Crystal record: Zn2BC2 (I4/mmm)

Zn2BC2 was modelled from Mg2C3 (C2/m) by replacing 33.3% of the C by B in an ordered pattern, then replacing Mg by Zn.

Structure relaxed by PBEsol in our DFT code. Relaxed separately: the hybrid HSE06 (our DFT code), the machine-learned potential PET-OMat-S and r2SCAN (GPAW).

Computing times, on virtual CPUs of a shared AMD EPYC server
Method | k-points | One run
PBEsol (our DFT code) | 11×11×11 | 17 s on 1 CPU
r2SCAN (GPAW) | 11×11×11 | not given
MS-B86bl (VASP) | 11×11×11 | not given
HSE12 (our DFT code) | 9×9×9 | 46 s on 2 CPUs
HSE06 (our DFT code) | 9×9×9 | 31 s on 4 CPUs
RPA@r2SCAN (VASP) | n/a | not given
PET-OMat-S | n/a | under 1 s on 1 CPU
One run is the wall time to compute the 5-atom cell from scratch, at fixed geometry with those k-points, plus any analysis of its bands, orbitals and charges, which differs between methods. The RPA's time for a cell covers about twenty starts of its program, on the primitive cell and several k-meshes, which count as one run.

The formation energy's elemental references include diamond-cubic C. HSE06 tends to make a metal's bands too wide and its moments too large, so a GGA is often nearer to measurement. The density of states is a broadened average over interpolated bands, and can be 20% or more from the value at the Fermi level itself.

The crystal is tetragonal (I4/mmm). Its primitive cell in fractional coordinates:
a, b, c = 3.111, 3.111, 5.801 Å; α, β, γ = 105.55°, 105.55°, 90°
B 0 0 0
C 0.1335 0.1335 0.267
C 0.8665 0.8665 0.733
Zn 0.3328 0.3328 0.6655
Zn 0.6672 0.6672 0.3345

Property | PBEsol | HSE06 | PET-OMat-S | r2SCAN
Formation energy (eV/atom) | 0.727 | 0.717 | 0.709 | 0.616
Volume per atom (Å³) | 10.39 | 10.71 | 10.78 | 10.55
Bulk modulus (GPa) | 140 | 134 | 129 | n/a
Density of states at E_F (states/eV per atom) | 0.16 | 0.12 | n/a | 0.14
Shear modulus (GPa) | 40 | 31 | 34 | n/a
Debye temperature from elasticity (K) | 425 | 376 | 395 | n/a
Highest phonon at Γ (cm⁻¹) | 1509 | 1532 | 1475 | 1530

It has no band gap in PBEsol, and the states at the Fermi level are mainly C p. It has none in HSE12 or HSE06 either.

At 0 K, PBEsol finds no imaginary vibration at the zone centre. In PBEsol it is unstable against its elements. The RPA's numerical error is about 5 meV per atom in a crystal with a clear gap and 15 in one without, or at times three times that, so it doesn't resolve smaller differences. In RPA@r2SCAN (VASP), at the PBEsol geometry and so with some strain energy, this crystal's formation energy from the elements is 0.632 eV/atom.